Computed properties of V2FeS4 (Pm)

This crystal was built from V3S4 (P63/m) by replacing 33.3% of the V by Fe in an ordered pattern.

r2SCAN: meta-GGA DFT (VASP), gave the structure
PBEsol: plane-wave DFT (VASP), relaxed for itself
PET-OMat-S: machine-learned potential, relaxed for itself

Computing times, on virtual CPUs of a shared Intel Xeon server
Method | k-points | One run
r2SCAN (VASP) | 4×4×10 | not given
r2SCAN (GPAW) | 4×4×10 | 12 min on 8 CPUs
PBEsol (VASP) | 4×4×10 | not given
SCAN+rVV10 (VASP) | 4×4×10 | not given
PET-OMat-S | n/a | under 1 s on 1 CPU
One run is the wall time to compute the 14-atom cell from scratch, at fixed geometry with those k-points, plus any analysis of its bands, orbitals and charges, which differs between methods.

The properties listed below are for a state with no moment on Fe. The formation energy's elemental references include the S8 molecule. The density of states is a broadened average over interpolated bands, and can be 20% or more from the value at the Fermi level itself.

Formation energy (eV/atom): r2SCAN gives −0.858, PBEsol gives −0.918, PET-OMat-S gives −0.793
Volume per atom (Å³): r2SCAN gives 16.24, PBEsol gives 15.43, PET-OMat-S gives 16.32
Bulk modulus (GPa): PET-OMat-S gives 62
Density of states within 0.4 eV of E_F (states/eV per atom): r2SCAN gives 0.55, PBEsol gives 0.58

It has no band gap in r2SCAN, and the states at the Fermi level are mainly V d and Fe d.

At 0 K, PET-OMat-S finds no imaginary vibration in a supercell of 56 atoms.

The crystal is monoclinic (Pm). Its primitive cell in extended XYZ format, in Å:
14
Lattice="9.1602 0.1933 0 -4.4127 7.5735 0 0 0 3.2371" pbc="T T T"
S 0.177 4.987 0.809
S 4.62 2.597 2.428
S 1.879 2.511 0.809
S 2.989 5.539 2.428
S -1.162 2.348 2.428
S 5.928 5.179 0.809
S 6 0.443 0.809
S -1.513 7.405 2.428
Fe 3.857 1.047 0.809
Fe 1.43 4.021 2.428
V 0.609 6.731 2.428
V 3.596 4.006 0.809
V 6.434 2.934 0.809
V -1.612 4.618 2.428